Relaxed structures: LaNbO4

Hydrostatic pressure was applied to LaNbO4. The atoms and the lattice relaxed at each pressure.

LaNbO4 (C2/c), at 4 GPa, relaxed in PBEsol (VASP):
{"group": "C2/c", "cell": {"a": 7.162, "b": 11.245, "c": 5.105, "beta": 129.82}, "sites": [["La", "4e", 0, 0.3689, 0.25], ["Nb", "4e", 0, 0.0991, 0.75], ["O", "8f", 0.1506, 0.2067, 0.6636], ["O", "8f", 0.2329, 0.0307, 0.198]]}

LaNbO4 (C2/c), at 4 GPa, relaxed in PBE (GPAW):
{"group": "C2/c", "cell": {"a": 7.347, "b": 11.487, "c": 5.208, "beta": 131.31}, "sites": [["La", "4e", 0, 0.3712, 0.25], ["Nb", "4e", 0, 0.1061, 0.75], ["O", "8f", 0.1499, 0.2056, 0.6613], ["O", "8f", 0.2387, 0.0333, 0.182]]}

LaNbO4 (C2/c), at 8 GPa, relaxed in PBEsol (VASP):
{"group": "C2/c", "cell": {"a": 7.107, "b": 11.103, "c": 5.072, "beta": 129.69}, "sites": [["La", "4e", 0, 0.3688, 0.25], ["Nb", "4e", 0, 0.0991, 0.75], ["O", "8f", 0.1529, 0.2088, 0.6672], ["O", "8f", 0.2318, 0.0303, 0.2005]]}

LaNbO4 (C2/c), at 8 GPa, relaxed in PBE (GPAW):
{"group": "C2/c", "cell": {"a": 7.229, "b": 11.307, "c": 5.137, "beta": 130.41}, "sites": [["La", "4e", 0, 0.37, 0.25], ["Nb", "4e", 0, 0.1023, 0.75], ["O", "8f", 0.151, 0.2067, 0.6648], ["O", "8f", 0.235, 0.0319, 0.1913]]}

LaNbO4 (C2/c), at 12 GPa, relaxed in PBEsol (VASP):
{"group": "C2/c", "cell": {"a": 7.06, "b": 10.975, "c": 5.043, "beta": 129.61}, "sites": [["La", "4e", 0, 0.3689, 0.25], ["Nb", "4e", 0, 0.0995, 0.75], ["O", "8f", 0.1556, 0.2108, 0.6713], ["O", "8f", 0.2308, 0.03, 0.2022]]}

LaNbO4 (C2/c), at 12 GPa, relaxed in PBE (GPAW):
{"group": "C2/c", "cell": {"a": 7.158, "b": 11.162, "c": 5.096, "beta": 130.07}, "sites": [["La", "4e", 0, 0.3697, 0.25], ["Nb", "4e", 0, 0.1013, 0.75], ["O", "8f", 0.1528, 0.2084, 0.6681], ["O", "8f", 0.2331, 0.0313, 0.1954]]}
